Relaxed structures: MgMoN2

Biaxial strain was applied to MgMoN2 in the (10-10) plane. Positive strain is tensile. The atoms and the rest of the lattice relaxed, so that the only stress is the imposed one.

MgMoN2 (P63/mmc), relaxed in optB88-vdW (VASP):
{"group": "P6_3/mmc", "cell": {"a": 2.923, "c": 10.561}, "sites": [["Mg", "2a", 0, 0, 0], ["Mo", "2c", "1/3", "2/3", 0.25], ["N", "4f", "1/3", "2/3", 0.627]]}

MgMoN2 (P63/mmc), relaxed in rSCAN (VASP):
{"group": "P6_3/mmc", "cell": {"a": 2.906, "c": 10.501}, "sites": [["Mg", "2a", 0, 0, 0], ["Mo", "2c", "1/3", "2/3", 0.25], ["N", "4f", "1/3", "2/3", 0.6271]]}

MgMoN2 (P63/mmc), -1.5% biaxial strain in the (10-10) plane, relaxed in r2SCAN (VASP):
{"group": "Cmcm", "cell": {"a": 2.867, "b": 5.077, "c": 10.362}, "sites": [["Mg", "4a", 0, 0, 0], ["Mo", "4c", 0, 0.3337, 0.75], ["N", "8f", 0, 0.3328, 0.1262]]}

MgMoN2 (P63/mmc), -1.5% biaxial strain in the (10-10) plane, relaxed in PBEsol (Quantum ESPRESSO):
{"group": "Cmcm", "cell": {"a": 2.853, "b": 5.053, "c": 10.35}, "sites": [["Mg", "4a", 0, 0, 0], ["Mo", "4c", 0, 0.3341, 0.75], ["N", "8f", 0, 0.3326, 0.1272]]}

MgMoN2 (P63/mmc), -1.5% biaxial strain in the (10-10) plane, relaxed in optB88-vdW (VASP):
{"group": "Cmcm", "cell": {"a": 2.879, "b": 5.098, "c": 10.402}, "sites": [["Mg", "4a", 0, 0, 0], ["Mo", "4c", 0, 0.3338, 0.75], ["N", "8f", 0, 0.3328, 0.126]]}

MgMoN2 (P63/mmc), -1.5% biaxial strain in the (10-10) plane, relaxed in rSCAN (VASP):
{"group": "Cmcm", "cell": {"a": 2.862, "b": 5.068, "c": 10.343}, "sites": [["Mg", "4a", 0, 0, 0], ["Mo", "4c", 0, 0.3337, 0.75], ["N", "8f", 0, 0.3328, 0.1261]]}

MgMoN2 (P63/mmc), -1.5% biaxial strain in the (10-10) plane, relaxed in AM05 (SIESTA):
{"group": "Cmcm", "cell": {"a": 2.861, "b": 5.066, "c": 10.422}, "sites": [["Mg", "4a", 0, 0, 0], ["Mo", "4c", 0, 0.3343, 0.75], ["N", "8f", 0, 0.3325, 0.1276]]}

MgMoN2 (P63/mmc), -3% biaxial strain in the (10-10) plane, relaxed in r2SCAN (VASP):
{"group": "Cmcm", "cell": {"a": 2.824, "b": 5.116, "c": 10.204}, "sites": [["Mg", "4a", 0, 0, 0], ["Mo", "4c", 0, 0.3345, 0.75], ["N", "8f", 0, 0.332, 0.1252]]}

MgMoN2 (P63/mmc), -3% biaxial strain in the (10-10) plane, relaxed in PBEsol (Quantum ESPRESSO):
{"group": "Cmcm", "cell": {"a": 2.81, "b": 5.092, "c": 10.192}, "sites": [["Mg", "4a", 0, 0, 0], ["Mo", "4c", 0, 0.3353, 0.75], ["N", "8f", 0, 0.3316, 0.1262]]}

MgMoN2 (P63/mmc), -3% biaxial strain in the (10-10) plane, relaxed in optB88-vdW (VASP):
{"group": "Cmcm", "cell": {"a": 2.835, "b": 5.138, "c": 10.244}, "sites": [["Mg", "4a", 0, 0, 0], ["Mo", "4c", 0, 0.3348, 0.75], ["N", "8f", 0, 0.3319, 0.1251]]}

MgMoN2 (P63/mmc), -3% biaxial strain in the (10-10) plane, relaxed in rSCAN (VASP):
{"group": "Cmcm", "cell": {"a": 2.819, "b": 5.107, "c": 10.186}, "sites": [["Mg", "4a", 0, 0, 0], ["Mo", "4c", 0, 0.3345, 0.75], ["N", "8f", 0, 0.332, 0.1252]]}

MgMoN2 (P63/mmc), -3% biaxial strain in the (10-10) plane, relaxed in AM05 (SIESTA):
{"group": "Cmcm", "cell": {"a": 2.818, "b": 5.103, "c": 10.263}, "sites": [["Mg", "4a", 0, 0, 0], ["Mo", "4c", 0, 0.3359, 0.75], ["N", "8f", 0, 0.3311, 0.1266]]}

MgMoN2 (P63/mmc), -4.5% biaxial strain in the (10-10) plane, relaxed in r2SCAN (VASP):
{"group": "Cmcm", "cell": {"a": 2.78, "b": 5.159, "c": 10.047}, "sites": [["Mg", "4a", 0, 0, 0], ["Mo", "4c", 0, 0.3356, 0.75], ["N", "8f", 0, 0.3309, 0.1243]]}

MgMoN2 (P63/mmc), -4.5% biaxial strain in the (10-10) plane, relaxed in PBEsol (Quantum ESPRESSO):
{"group": "Cmcm", "cell": {"a": 2.766, "b": 5.134, "c": 10.034}, "sites": [["Mg", "4a", 0, 0, 0], ["Mo", "4c", 0, 0.3368, 0.75], ["N", "8f", 0, 0.3304, 0.1252]]}

MgMoN2 (P63/mmc), -4.5% biaxial strain in the (10-10) plane, relaxed in optB88-vdW (VASP):
{"group": "Cmcm", "cell": {"a": 2.791, "b": 5.181, "c": 10.086}, "sites": [["Mg", "4a", 0, 0, 0], ["Mo", "4c", 0, 0.336, 0.75], ["N", "8f", 0, 0.3308, 0.1242]]}

MgMoN2 (P63/mmc), -4.5% biaxial strain in the (10-10) plane, relaxed in rSCAN (VASP):
{"group": "Cmcm", "cell": {"a": 2.775, "b": 5.149, "c": 10.028}, "sites": [["Mg", "4a", 0, 0, 0], ["Mo", "4c", 0, 0.3357, 0.75], ["N", "8f", 0, 0.3309, 0.1243]]}

MgMoN2 (P63/mmc), -4.5% biaxial strain in the (10-10) plane, relaxed in AM05 (SIESTA):
{"group": "Cmcm", "cell": {"a": 2.774, "b": 5.144, "c": 10.105}, "sites": [["Mg", "4a", 0, 0, 0], ["Mo", "4c", 0, 0.3374, 0.75], ["N", "8f", 0, 0.3298, 0.1256]]}

MgMoN2 (P63/mmc), -4.5% biaxial strain in the (10-10) plane, other dimensions held, relaxed in r2SCAN (VASP):
{"group": "Cmcm", "cell": {"a": 2.78, "b": 5.042, "c": 10.047}, "sites": [["Mg", "4a", 0, 0, 0], ["Mo", "4c", 0, 0.3359, 0.75], ["N", "8f", 0, 0.3312, 0.124]]}

MgMoN2 (P63/mmc), -4.5% biaxial strain in the (10-10) plane, other dimensions held, relaxed in PBEsol (Quantum ESPRESSO):
{"group": "Cmcm", "cell": {"a": 2.766, "b": 5.017, "c": 10.034}, "sites": [["Mg", "4a", 0, 0, 0], ["Mo", "4c", 0, 0.3366, 0.75], ["N", "8f", 0, 0.3308, 0.1249]]}

MgMoN2 (P63/mmc), -4.5% biaxial strain in the (10-10) plane, other dimensions held, relaxed in optB88-vdW (VASP):
{"group": "Cmcm", "cell": {"a": 2.791, "b": 5.062, "c": 10.086}, "sites": [["Mg", "4a", 0, 0, 0], ["Mo", "4c", 0, 0.3361, 0.75], ["N", "8f", 0, 0.3311, 0.1239]]}

MgMoN2 (P63/mmc), -4.5% biaxial strain in the (10-10) plane, other dimensions held, relaxed in rSCAN (VASP):
{"group": "Cmcm", "cell": {"a": 2.775, "b": 5.033, "c": 10.028}, "sites": [["Mg", "4a", 0, 0, 0], ["Mo", "4c", 0, 0.3359, 0.75], ["N", "8f", 0, 0.3312, 0.124]]}

MgMoN2 (P63/mmc), -4.5% biaxial strain in the (10-10) plane, other dimensions held, relaxed in AM05 (SIESTA):
{"group": "Cmcm", "cell": {"a": 2.774, "b": 5.031, "c": 10.105}, "sites": [["Mg", "4a", 0, 0, 0], ["Mo", "4c", 0, 0.3369, 0.75], ["N", "8f", 0, 0.3306, 0.1253]]}
